ZnAg6Al (P-6m2)

This crystal was modelled from MgAg6Al (P-6m2) by replacing Mg by Zn.

Our DFT code relaxed the cell in r2SCAN, with our DFT code's soft PAW datasets, plane waves to 500 eV, Gaussian smearing of 0.1 eV. A copy was also relaxed with PBEsol (our DFT code) and the machine-learned potential MACE-MPA-0.

Computing times, on virtual CPUs of a shared AMD EPYC server
Method | k-points | One run
r2SCAN (our DFT code) | 8×8×9 | 83 s on 1 CPU
PBEsol (our DFT code) | 8×8×9 | 40 s on 1 CPU
MS0 (VASP) | 8×8×9 | not given
r2SCAN+D3(BJ) (VASP) | 8×8×9 | not given
HSE06 (our DFT code) | 7×7×7 | 2.1 min on 8 CPUs
HISS (our DFT code) | 7×7×7 | 55 s on 8 CPUs
MACE-MPA-0 | n/a | under 1 s on 1 CPU
One run is the wall time to compute the 8-atom cell from scratch, at fixed geometry with those k-points, plus any analysis of its bands, orbitals and charges, which differs between methods.

The resistivity is only the part that phonons cause in a perfect, ordered crystal, by the Boltzmann equation with harmonic phonons and no thermal expansion. In tests, half of 74 compounds measured 1.1 to 2 times r2SCAN's value, or 1.2 to 2.1 times PBEsol's, in part from their defects. A quarter measured more, carbides often several times as much, and a few about a third less than was computed. The mean over directions is the inverse of the mean conductivity, and is near a polycrystal's value. The density of states is a broadened average over interpolated bands, and can be 20% or more from the value at the Fermi level itself.

Hexagonal, P-6m2 (No. 187), with a = 5.721 Å, c = 4.668 Å
Zn 1e (2/3, 1/3, 0)
Al 1b (0, 0, 1/2)
Ag 3j (0.1645, 0.3290, 0), 3k (0.5017, 0.0035, 1/2)

Property | r2SCAN | PBEsol | MACE-MPA-0
Formation energy (eV/atom) | −0.021 | −0.067 | −0.047
Volume per atom (Å³) | 16.54 | 16.07 | 17.12
Resistivity from phonons at 300 K (mean over directions), in μΩ cm | 7.03 | 6.06 | n/a
Bulk modulus (GPa) | n/a | 119 | 83
Density of states at E_F (states/eV per atom) | 0.31 | 0.31 | n/a
Highest phonon at Γ (cm⁻¹) | n/a | 218 | 194

It has no band gap in r2SCAN. It has none in HSE06 or HISS either.

At 0 K, r2SCAN finds no imaginary vibration in a supercell of 96 atoms.